Relaxed structures: CuI

In CuI, one I atom in 16 was replaced by S, Br or Te. All runs used one cell of 32 atoms, in which the atoms and the lattice relaxed.

S substituting for I in CuI (F-43m), 1 in 16, relaxed in r2SCAN (VASP):
{"group": "I-43m", "cell": {"a": 11.936}, "sites": [["Cu", "8c", 0.1062, 0.1062, 0.8938], ["Cu", "24g", 0.1254, 0.3732, 0.6268], ["I", "6b", 0, 0, 0.5], ["I", "24g", 0.002, 0.2468, 0.7532], ["S", "2a", 0, 0, 0]]}

S substituting for I in CuI (F-43m), 1 in 16, relaxed in PBEsol (VASP):
{"group": "I-43m", "cell": {"a": 11.778}, "sites": [["Cu", "8c", 0.1072, 0.1072, 0.8928], ["Cu", "24g", 0.1254, 0.3733, 0.6267], ["I", "6b", 0, 0, 0.5], ["I", "24g", 0.0021, 0.2467, 0.7533], ["S", "2a", 0, 0, 0]]}

Br substituting for I in CuI (F-43m), 1 in 16, relaxed in r2SCAN (VASP):
{"group": "I-43m", "cell": {"a": 11.997}, "sites": [["Br", "2a", 0, 0, 0], ["Cu", "8c", 0.1208, 0.1208, 0.8792], ["Cu", "24g", 0.1241, 0.3739, 0.6261], ["I", "6b", 0, 0, 0.5], ["I", "24g", 0.0002, 0.2483, 0.2483]]}

Br substituting for I in CuI (F-43m), 1 in 16, relaxed in PBEsol (VASP):
{"group": "I-43m", "cell": {"a": 11.842}, "sites": [["Br", "2a", 0, 0, 0], ["Cu", "8c", 0.1206, 0.1206, 0.8794], ["Cu", "24g", 0.124, 0.3739, 0.6261], ["I", "6b", 0, 0, 0.5], ["I", "24g", 0.0002, 0.2482, 0.2482]]}

Te substituting for I in CuI (F-43m), 1 in 16, relaxed in r2SCAN (VASP):
{"group": "I-43m", "cell": {"a": 12.032}, "sites": [["Cu", "8c", 0.1192, 0.1192, 0.8808], ["Cu", "24g", 0.1249, 0.1249, 0.3741], ["I", "6b", 0, 0, 0.5], ["I", "24g", 0.0011, 0.2502, 0.7498], ["Te", "2a", 0, 0, 0]]}

Te substituting for I in CuI (F-43m), 1 in 16, relaxed in PBEsol (VASP):
{"group": "I-43m", "cell": {"a": 11.87}, "sites": [["Cu", "8c", 0.1204, 0.1204, 0.8796], ["Cu", "24g", 0.1251, 0.1251, 0.3743], ["I", "6b", 0, 0, 0.5], ["I", "24g", 0.0009, 0.25, 0.75], ["Te", "2a", 0, 0, 0]]}
